Relaxed structures: Sc3InN4

Hydrostatic pressure was applied to Sc3InN4. The atoms and the lattice relaxed at each pressure.

Sc3InN4 (Pm-3m), at 5 GPa, relaxed in LDA:
{"group": "Pm-3m", "cell": {"a": 4.447}, "sites": [["In", "1a", 0, 0, 0], ["N", "1b", 0.5, 0.5, 0.5], ["N", "3d", 0, 0, 0.5], ["Sc", "3c", 0, 0.5, 0.5]]}

Sc3InN4 (Pm-3m), at 10 GPa, relaxed in LDA:
{"group": "Pm-3m", "cell": {"a": 4.417}, "sites": [["In", "1a", 0, 0, 0], ["N", "1b", 0.5, 0.5, 0.5], ["N", "3d", 0, 0, 0.5], ["Sc", "3c", 0, 0.5, 0.5]]}

Sc3InN4 (Pm-3m), at 15 GPa, relaxed in LDA:
{"group": "Pm-3m", "cell": {"a": 4.39}, "sites": [["In", "1a", 0, 0, 0], ["N", "1b", 0.5, 0.5, 0.5], ["N", "3d", 0, 0, 0.5], ["Sc", "3c", 0, 0.5, 0.5]]}

Sc3InN4 (Pm-3m), at 20 GPa, relaxed in LDA:
{"group": "Pm-3m", "cell": {"a": 4.365}, "sites": [["In", "1a", 0, 0, 0], ["N", "1b", 0.5, 0.5, 0.5], ["N", "3d", 0, 0, 0.5], ["Sc", "3c", 0, 0.5, 0.5]]}
